Relaxed structures: Ti2NiAs

In Ti2NiAs, one As atom in 8 was replaced by P or Pb. All runs used one cell of 32 atoms, in which the atoms and the lattice relaxed.

Ti2NiAs (P-1), relaxed in r2SCAN:
{"group": "P-1", "cell": {"a": 3.564, "b": 4.994, "c": 7.085, "alpha": 70.21, "beta": 89.99, "gamma": 90.0}, "sites": [["As", "2i", 0.25, 0.6296, 0.7072], ["Ni", "2i", 0.25, 0.1331, 0.197], ["Ti", "2i", 0.25, 0.7316, 0.0677], ["Ti", "2i", 0.25, 0.2028, 0.5779]]}

Ti2NiAs (started in P-1), relaxed in PBEsol (doubtful: it relaxed to a cell whose proportions differ from the given one's by over 8%):
{"group": "P2_1/m", "cell": {"a": 4.965, "b": 3.571, "c": 6.995, "beta": 110.6}, "sites": [["As", "2e", 0.3694, 0.75, 0.7073], ["Ni", "2e", 0.1366, 0.25, 0.8039], ["Ti", "2e", 0.2051, 0.25, 0.4215], ["Ti", "2e", 0.2682, 0.75, 0.0697]]}

Ti2NiAs (P-1), relaxed in HSE06:
{"group": "P-1", "cell": {"a": 3.55, "b": 4.977, "c": 7.061, "alpha": 69.97, "beta": 89.99, "gamma": 90.0}, "sites": [["As", "2i", 0.2499, 0.6326, 0.7073], ["Ni", "2i", 0.25, 0.1346, 0.1961], ["Ti", "2i", 0.25, 0.7313, 0.0697], ["Ti", "2i", 0.25, 0.2078, 0.5763]]}

P substituting for As in Ti2NiAs (P-1), 1 in 8, relaxed in r2SCAN:
32
Lattice="2.4366 -3.5553 -6.6356 -2.543 3.5543 -6.6615 4.9792 7.1092 0.027" pbc="T T T"
Ni 3.694 4.406 -11.952
P 2.355 2.665 -11.357
Ti -0.045 2.666 -10.517
Ti 4.849 6.213 -10.465
Ti 2.444 0.949 -9.485
Ti 2.444 4.377 -9.482
As 0.014 0.89 -8.599
As 0.012 4.44 -8.598
As 4.99 4.44 -8.565
Ni -1.4 2.668 -7.962
Ni 3.577 2.662 -7.927
Ni 3.571 6.215 -7.943
Ti 1.269 -0.885 -7.092
Ti 1.264 2.665 -7.089
Ti 6.245 2.666 -7.056
Ti 1.253 6.216 -7.079
Ti 3.607 4.449 -6.174
Ti -1.35 4.489 -6.176
Ti 3.607 7.988 -6.179
Ti 3.63 0.845 -6.144
Ni 1.293 0.892 -5.33
Ni 6.273 4.441 -5.303
Ni 1.257 4.478 -5.318
As -0.127 2.668 -4.702
As 4.856 2.664 -4.668
As 4.869 6.22 -4.668
Ti 2.412 2.672 -3.833
Ti 2.403 6.22 -3.837
Ti 0.017 0.885 -2.802
Ti 4.997 4.45 -2.771
As 2.552 4.445 -1.93
Ni 1.134 2.671 -1.317

P substituting for As in Ti2NiAs (P-1), 1 in 8, relaxed in PBEsol (doubtful: it relaxed to a cell whose proportions differ from the given one's by over 8%):
32
Lattice="2.4576 -3.5595 -6.5357 -2.4942 3.5593 -6.5358 4.9514 7.1184 0.0003" pbc="T T T"
Ni 3.723 4.413 -11.775
P 2.405 2.669 -11.178
Ti 0.021 2.669 -10.343
Ti 4.889 6.22 -10.316
Ti 2.47 0.954 -9.333
Ti 2.471 4.381 -9.33
As 0.054 0.893 -8.453
As 0.053 4.447 -8.455
As 5.001 4.446 -8.442
Ni -1.336 2.673 -7.813
Ni 3.612 2.666 -7.798
Ni 3.605 6.224 -7.826
Ti 1.304 -0.885 -6.991
Ti 1.299 2.67 -6.987
Ti 6.254 2.668 -6.982
Ti 1.287 6.225 -6.98
Ti -1.316 4.5 -6.054
Ti 3.612 4.459 -6.075
Ti 3.611 7.997 -6.081
Ti 3.637 0.84 -6.048
Ni 1.302 0.895 -5.251
Ni 6.254 4.445 -5.251
Ni 1.265 4.484 -5.24
As -0.098 2.673 -4.623
As 4.859 2.666 -4.616
As 4.872 6.229 -4.616
Ti 2.432 2.678 -3.787
Ti 2.422 6.229 -3.785
Ti 0.017 0.885 -2.751
Ti 4.97 4.456 -2.747
As 2.542 4.452 -1.91
Ni 1.145 2.674 -1.304

P substituting for As in Ti2NiAs (P-1), 1 in 8, relaxed in HSE06:
32
Lattice="2.4397 -3.5393 -6.6137 -2.5252 3.5378 -6.6316 4.9641 7.0765 0.0195" pbc="T T T"
Ni 3.698 4.387 -11.919
P 2.375 2.653 -11.316
Ti -0.005 2.653 -10.468
Ti 4.868 6.181 -10.423
Ti 2.433 0.947 -9.463
Ti 2.434 4.353 -9.459
As 0.014 0.885 -8.566
As 0.013 4.419 -8.565
As 4.975 4.42 -8.538
Ni -1.378 2.655 -7.925
Ni 3.583 2.65 -7.898
Ni 3.577 6.187 -7.91
Ti 1.281 -0.88 -7.079
Ti 1.273 2.651 -7.076
Ti 6.241 2.654 -7.051
Ti 1.262 6.187 -7.063
Ti 3.625 0.84 -6.113
Ti 3.602 4.427 -6.143
Ti -1.34 4.469 -6.137
Ti 3.602 7.951 -6.148
Ni 1.292 0.888 -5.316
Ni 6.257 4.42 -5.299
Ni 1.257 4.456 -5.304
As -0.107 2.656 -4.683
As 4.862 2.651 -4.656
As 4.873 6.191 -4.659
Ti 2.429 2.663 -3.812
Ti 2.419 6.19 -3.814
Ti 0.003 0.879 -2.801
Ti 4.967 4.433 -2.778
As 2.535 4.425 -1.924
Ni 1.139 2.657 -1.307

Pb substituting for As in Ti2NiAs (P-1), 1 in 8, relaxed in r2SCAN:
32
Lattice="2.4804 -3.611 -6.6431 -2.5673 3.6092 -6.6615 5.0502 7.2219 0.0203" pbc="T T T"
Ni 3.87 4.574 -11.999
Pb 2.277 2.703 -11.302
Ti 4.97 6.325 -10.481
Ti -0.291 2.711 -10.449
Ti 2.522 4.692 -9.359
Ti 2.527 0.72 -9.338
As 0.033 0.894 -8.596
As 0.03 4.521 -8.586
As 5.083 4.518 -8.585
Ni 3.622 2.718 -8.055
Ni -1.41 2.691 -7.999
Ni 3.681 6.342 -7.929
Ti 1.291 -0.924 -7.087
Ti 1.29 2.715 -7.12
Ti 6.342 2.702 -7.102
Ti 1.341 6.342 -7.112
Ti 3.604 1.04 -6.259
Ti -1.442 4.373 -6.255
Ti 3.667 4.48 -6.201
Ti 3.673 8.157 -6.176
Ni 1.401 4.451 -5.361
Ni 1.312 0.894 -5.336
Ni 6.355 4.517 -5.313
As -0.084 2.705 -4.71
As 4.948 2.711 -4.709
As 4.904 6.319 -4.719
Ti 2.486 2.698 -3.821
Ti 2.512 6.319 -3.833
Ti 0.015 0.917 -2.808
Ti 5.061 4.495 -2.806
As 2.604 4.509 -1.938
Ni 1.217 2.69 -1.203

Pb substituting for As in Ti2NiAs (P-1), 1 in 8, relaxed in PBEsol (doubtful: it relaxed to a cell whose proportions differ from the given one's by over 8%):
32
Lattice="2.5178 -3.6287 -6.5163 -2.5029 3.6268 -6.4957 5.023 7.2571 -0.0185" pbc="T T T"
Ni 3.917 4.59 -11.771
Pb 2.34 2.718 -11.065
Ti 5.046 6.358 -10.294
Ti -0.206 2.731 -10.215
Ti 2.555 4.732 -9.166
Ti 2.567 0.699 -9.146
As 0.092 0.896 -8.405
As 0.091 4.546 -8.384
As 5.114 4.543 -8.443
Ni 3.664 2.732 -7.964
Ni -1.326 2.702 -7.815
Ni 3.744 6.373 -7.768
Ti 1.357 -0.931 -6.953
Ti 1.345 2.722 -6.99
Ti 6.364 2.722 -7.012
Ti 1.41 6.374 -6.966
Ti 3.627 1.077 -6.138
Ti -1.394 4.373 -6.087
Ti 3.691 4.482 -6.088
Ti 3.695 8.207 -6.055
Ni 1.411 4.482 -5.26
Ni 1.327 0.892 -5.237
Ni 6.341 4.543 -5.249
As 4.913 6.349 -4.661
As -0.033 2.71 -4.609
As 4.968 2.731 -4.644
Ti 2.519 2.708 -3.753
Ti 2.543 6.343 -3.787
Ti 5.042 4.522 -2.778
Ti 0.028 0.924 -2.739
As 2.599 4.527 -1.912
Ni 1.252 2.704 -1.135

Pb substituting for As in Ti2NiAs (P-1), 1 in 8, relaxed in HSE06:
32
Lattice="2.488 -3.6064 -6.604 -2.5397 3.6041 -6.6087 5.0299 7.212 0.0072" pbc="T T T"
Ni 3.871 4.566 -11.936
Pb 2.31 2.698 -11.215
Ti -0.255 2.704 -10.366
Ti 5.011 6.312 -10.408
Ti 2.523 0.693 -9.29
Ti 2.522 4.711 -9.317
As 0.045 0.891 -8.534
As 0.041 4.517 -8.53
As 5.068 4.511 -8.535
Ni 3.628 2.713 -8.014
Ni -1.375 2.689 -7.934
Ni 3.69 6.336 -7.881
Ti 1.304 -0.929 -7.051
Ti 1.311 2.712 -7.091
Ti 6.344 2.695 -7.087
Ti 1.355 6.339 -7.07
Ti 3.602 1.04 -6.211
Ti -1.419 4.36 -6.186
Ti 3.656 4.474 -6.155
Ti 3.667 8.151 -6.124
Ni 1.318 0.891 -5.314
Ni 1.396 4.451 -5.343
Ni 6.338 4.511 -5.298
As -0.048 2.696 -4.682
As 4.956 2.714 -4.7
As 4.912 6.311 -4.702
Ti 2.514 2.698 -3.786
Ti 2.538 6.312 -3.805
Ti -0.003 0.919 -2.801
Ti 5.025 4.482 -2.812
As 2.58 4.503 -1.933
Ni 1.228 2.684 -1.177
